CsZnCoH6 (P312)

This crystal was modelled from RbZnCoH6 (P312) by replacing Rb by Cs.

PBEsol: plane-wave DFT (VASP), gave the structure
HSE06: hybrid DFT (Quantum ESPRESSO), at the PBEsol geometry
SevenNet-0+D3(BJ): machine-learned potential, relaxed for itself

Computing times, on virtual CPUs of a shared Intel Xeon server
Method | k-points | One run
PBEsol (VASP) | 7×7×4 | not given
r2SCAN (GPAW) | 7×7×4 | 2.2 min on 2 CPUs
TASK (GPAW) | 7×7×4 | 85 s on 2 CPUs
HSE06 (Quantum ESPRESSO) | 4×4×3 | not given
HSEsol (VASP) | 4×4×3 | not given
HSE06+BSE (VASP) | 9×9×6 | not given
SevenNet-0+D3(BJ) | n/a | under 1 s on 1 CPU
PBEsol+DMFT (w2dynamics) | 10×10×6 | not given
One run is the wall time to compute the 9-atom cell from scratch, at fixed geometry with those k-points, plus any analysis of its bands, orbitals and charges, which differs between methods. Semilocal runs correct the energies, forces and stresses of HSEsol (VASP) for a coarse k-mesh, and a single run's time leaves them out. The time of a method with +BSE in its name includes its semilocal bands and screening, but not the run whose gap it borrows. DMFT's k-points and times are for primitive cells, which can have fewer atoms, and one run covers its bands and all the iterations of its loop.

The HSE06 k-mesh misses a band edge, which was reached by a step of 0.33 eV along the PBEsol bands. The properties listed below are for a state with no moment on Co.

The crystal is trigonal (P312). Its primitive cell in POSCAR format:
CsZnCoH6
1.0
4.4187 0 0
-2.2093 3.8267 0
0 0 6.2747
H Co Zn Cs
6 1 1 1
Direct
0.0551 0.3939 0.3516
0.6061 0.6612 0.3516
0.3388 0.9449 0.3516
0.6061 0.9449 0.6484
0.3388 0.3939 0.6484
0.0551 0.6612 0.6484
0.3333 0.6667 0.5
0.6667 0.3333 0.5
0 0 0

Cs has 6 H at 2.74 Å; Zn has 6 H at 1.85 Å; Co has 6 H at 1.53 Å.

Band gap (eV): PBEsol gives 1.61, HSE06 gives 3.09
Formation energy (eV/atom): PBEsol gives −0.161, SevenNet-0+D3(BJ) gives −0.158
Volume per atom (Å³): PBEsol gives 11.79, SevenNet-0+D3(BJ) gives 11.94
Mean static permittivity: PBEsol gives 11.1
Bulk modulus (GPa): PBEsol gives 39, SevenNet-0+D3(BJ) gives 25
Harmonic-mean electron mass (m_e): PBEsol gives 0.820

In PBEsol the gap is indirect; the valence edge is mainly Co d and H s; the conduction edge is mainly Co d. Local-orbital LDA in the program SIESTA disagrees on the formation energy, giving −0.340 eV/atom. Dynamical mean-field theory (PBEsol+DMFT in w2dynamics; U = 7.3 eV and J = 0.88 eV on Co d) describes the paramagnet at 600 K. Such results depend on U and J, and a gap is typically 0.6 eV off. The paramagnet is an insulator, whose states are 85% Co d just below the gap and 34% just above. It has a gap of about 1.7 eV and no large unscreened d moment. Excitons were added by the Bethe-Salpeter equation (HSE06+BSE, in VASP), on r2SCAN bands moved rigidly to the gap of HSE06. In tests, such excitons' binding energies lay 10 to 90% above those of published calculations. The ions are held still. In a polar crystal their screening weakens the real binding, at times severalfold if it is well under 1 eV. HSE06's gap is often 1 to 3 eV too narrow in a wide-gap crystal, and about 1 eV in a thin film, which puts the excitons too low by as much, and an index up to 15% too high. In HSE06+BSE, the lowest direct exciton's binding energy is 1.38 eV and the lowest bright exciton's energy is 2.77 eV. The binding energy counts from the smallest direct gap, and that exciton is dark or weak.

At 0 K, PBEsol finds no imaginary vibration at the zone centre, though SevenNet-0+D3(BJ) finds it unstable, with imaginary vibration at the zone centre (down to 66i cm⁻¹).